Relaxed structures: W2MoSi6

Shear strain was applied to W2MoSi6 between [100] and [001]. The strain is the decrease of the right angle between them, in hundredths of a radian. Indices refer to the conventional cell of the ordered crystal (C222). On the hexagonal axes of the simpler crystal in which Mo and W aren't told apart, [001] is of the type <0001> and [100] is of the type <11-20>. Only the atoms relaxed in the strained cells.

W2MoSi6 (C222), +2.25% shear strain between [100] and [001], relaxed in PBE (Quantum ESPRESSO):
{"group": "C2", "cell": {"a": 4.612, "b": 7.996, "c": 6.633, "beta": 91.29}, "sites": [["Mo", "2a", 0, 0.5003, 0], ["Si", "2a", 0, 0.1616, 0], ["Si", "2a", 0, 0.8356, 0], ["Si", "4c", 0.2448, 0.0823, 0.6674], ["Si", "4c", 0.2483, 0.9188, 0.3328], ["W", "4c", 0.2499, 0.2502, 0.3331]]}

W2MoSi6 (C222), +4.5% shear strain between [100] and [001], relaxed in PBE (Quantum ESPRESSO):
{"group": "C2", "cell": {"a": 4.613, "b": 7.996, "c": 6.634, "beta": 92.58}, "sites": [["Mo", "2a", 0, 0.5006, 0], ["Si", "2a", 0, 0.1601, 0], ["Si", "2a", 0, 0.8341, 0], ["Si", "4c", 0.243, 0.0829, 0.6675], ["Si", "4c", 0.25, 0.4193, 0.6671], ["W", "4c", 0.2498, 0.2503, 0.3333]]}

W2MoSi6 (C222), +6.75% shear strain between [100] and [001], relaxed in PBE (Quantum ESPRESSO):
{"group": "C2", "cell": {"a": 4.615, "b": 7.996, "c": 6.636, "beta": 93.87}, "sites": [["Mo", "2a", 0, 0.5007, 0], ["Si", "2a", 0, 0.1587, 0], ["Si", "2a", 0, 0.8326, 0], ["Si", "4c", 0.2413, 0.0836, 0.6675], ["Si", "4c", 0.2482, 0.4199, 0.6669], ["W", "4c", 0.2498, 0.2506, 0.3335]]}
